Relaxed structures: InAl3O6

Biaxial strain was applied to InAl3O6 in the (0001) plane. Positive strain is tensile. The atoms and the rest of the lattice relaxed, so that the only stress is the imposed one.

InAl3O6 (R32), relaxed in PBEsol (Quantum ESPRESSO):
{"group": "R32", "cell": {"a": 4.959, "c": 26.79}, "sites": [["Al", "6c", 0, 0, 0.049], ["Al", "6c", 0, 0, 0.1988], ["Al", "6c", 0, 0, 0.3015], ["In", "6c", 0, 0, 0.4436], ["O", "9d", 0, 0.6923, 0], ["O", "9e", 0, 0.6672, 0.5], ["O", "18f", 0.0268, 0.4001, 0.4139]]}

InAl3O6 (R32), -2% biaxial strain in the (0001) plane, relaxed in PBEsol (Quantum ESPRESSO):
{"group": "R32", "cell": {"a": 4.86, "c": 27.132}, "sites": [["Al", "6c", 0, 0, 0.0482], ["Al", "6c", 0, 0, 0.1995], ["Al", "6c", 0, 0, 0.3012], ["In", "6c", 0, 0, 0.4443], ["O", "9d", 0, 0.6913, 0], ["O", "9e", 0, 0.666, 0.5], ["O", "18f", 0.0252, 0.4001, 0.4138]]}

InAl3O6 (R32), -1% biaxial strain in the (0001) plane, relaxed in PBEsol (Quantum ESPRESSO):
{"group": "R32", "cell": {"a": 4.91, "c": 26.959}, "sites": [["Al", "6c", 0, 0, 0.1986], ["Al", "6c", 0, 0, 0.3008], ["Al", "6c", 0, 0, 0.4513], ["In", "6c", 0, 0, 0.0561], ["O", "9d", 0, 0.6667, 0], ["O", "9e", 0, 0.6918, 0.5], ["O", "18f", 0.026, 0.4002, 0.9138]]}

InAl3O6 (R32), +1% biaxial strain in the (0001) plane, relaxed in PBEsol (Quantum ESPRESSO):
{"group": "R32", "cell": {"a": 5.009, "c": 26.626}, "sites": [["Al", "6c", 0, 0, 0.0494], ["Al", "6c", 0, 0, 0.1985], ["Al", "6c", 0, 0, 0.3016], ["In", "6c", 0, 0, 0.4432], ["O", "9d", 0, 0.6927, 0], ["O", "9e", 0, 0.6677, 0.5], ["O", "18f", 0.0275, 0.4, 0.414]]}

InAl3O6 (R32), +2% biaxial strain in the (0001) plane, relaxed in PBEsol (Quantum ESPRESSO):
{"group": "R32", "cell": {"a": 5.059, "c": 26.466}, "sites": [["Al", "6c", 0, 0, 0.1983], ["Al", "6c", 0, 0, 0.3018], ["Al", "6c", 0, 0, 0.4502], ["In", "6c", 0, 0, 0.0571], ["O", "9d", 0, 0.6682, 0], ["O", "9e", 0, 0.6932, 0.5], ["O", "18f", 0.0283, 0.3999, 0.9141]]}

InAl3O6 (R32), +2% biaxial strain in the (0001) plane, other dimensions held, relaxed in PBEsol (Quantum ESPRESSO):
{"group": "R32", "cell": {"a": 5.059, "c": 26.79}, "sites": [["Al", "6c", 0, 0, 0.1985], ["Al", "6c", 0, 0, 0.3016], ["Al", "6c", 0, 0, 0.4505], ["In", "6c", 0, 0, 0.0568], ["O", "9d", 0, 0.6678, 0], ["O", "9e", 0, 0.6933, 0.5], ["O", "18f", 0.028, 0.3995, 0.9139]]}
